Magnetic moments of MnFeTa2O8 (Cm)

The starting structure is that of FeTaO4 (Cm), with the Fe on one of its sites replaced by Mn.

VASP relaxed the atoms and the lattice in PBE+U, with PBE PAW potentials (O, Mn_pv, Fe_pv, Ta_pv), a 520 eV cutoff, Gaussian smearing of 0.05 eV, U = 3.9 eV on Mn d, U = 5.3 eV on Fe d and 5×5×5 k-points along the computed cell's own vectors. r2SCAN was run once at that geometry, with no U, from the same starting spins. The spins are collinear and spin–orbit coupling is left out, so no moment has an orbital part. An atom's moment is the part within a sphere round it, so the atoms' moments needn't add up to the cell's. In a test, such moments on V to Ni lay typically 0.2 to 0.4 μB from measured ordered moments. In a test, a search of spin orders like the one below ended with antiparallel spins for three in four known antiferromagnets, and with parallel ones for seven in eight ferromagnets.

Computing times, on virtual CPUs of a shared server
Method | k-points | Work | Runs | Total CPU time
PBE+U (VASP) | 5×5×5 | 1 cell of 12 atoms, relaxed | 8 | 91 min
r2SCAN (VASP) | 5×5×5 | 1 cell of 12 atoms, fixed geometry | 1 | 21 min
A total includes any relaxation, mostly from another method's geometry, and further runs for band edges, spin states, other properties or references, whose cells and meshes can differ.

The PBE+U formation energy is against the pure elements, each relaxed by the same method but with no U on Mn or Fe. It includes the fitted corrections of Wang et al. (2021) that the Materials Project uses: −0.687 eV for each O, −1.668 eV for each Mn and −2.256 eV for each Fe. In a test on known compounds, such values lay typically 0.05 eV per atom from measured enthalpies, and over 0.18 in one case of ten. It doesn't show whether the crystal is stable against other compounds.

The crystal is monoclinic, Cm (No. 8), with a = 8.959 Å, b = 6.674 Å, c = 6.158 Å, β = 131.4°. These and the sites are of the conventional cell, and the computed one has 12 atoms.

Element | Site | Position | Spin moment in PBE+U (μB) | Spin moment in r2SCAN (μB)
O | 2a | 0.2065, 0, 0.9702 | −0.02 | −0.03
O | 4b | 0.0029, 0.3038, 0.0077 | 0.08 | 0.10
O | 2a | 0.8134, 0, 0.5623 | 0.03 | 0.02
O | 2a | 0.1880, 0, 0.4363 | 0.10 | 0.10
O | 4b | 0.0016, 0.3018, 0.4927 | 0.10 | 0.10
O | 2a | 0.7921, 0, 0.0224 | 0.06 | 0.07
Mn | 2a | 0.0008, 0, 0.4995 | −3.83 | −3.68
Fe | 2a | 0.4963, 0, 0.7460 | 4.31 | 4.12
Ta | 2a | 0.4976, 0, 0.2572 | −0.02 | −0.03
Ta | 2a | 0.9961, 0, 0.0054 | 0.02 | 0.02

Net spin moment of the 12-atom cell: PBE+U gives 1.00 μB, r2SCAN gives 1.00 μB
Formation energy: PBE+U gives −2.715 eV/atom
Volume: PBE+U gives 11.50 Å³ per atom

In PBE+U the state given has antiparallel spins that don't cancel, and a gap at the computed k-points. Its spins started with sizes of 5 μB on Mn and 5 μB on Fe. The crystal was first relaxed from a start with parallel spins, and two other patterns of signs were then tried at that geometry. The lower lay 31 meV per atom of Fe or Mn below the first state, so it was relaxed in its turn and is the one given. The first had parallel spins, with a net moment of 9.00 μB for this cell. An order that wasn't tried may lie lower. The relaxation kept the symmetry of the atoms and their starting spins. Any distortions of under 0.02 Å were then averaged out.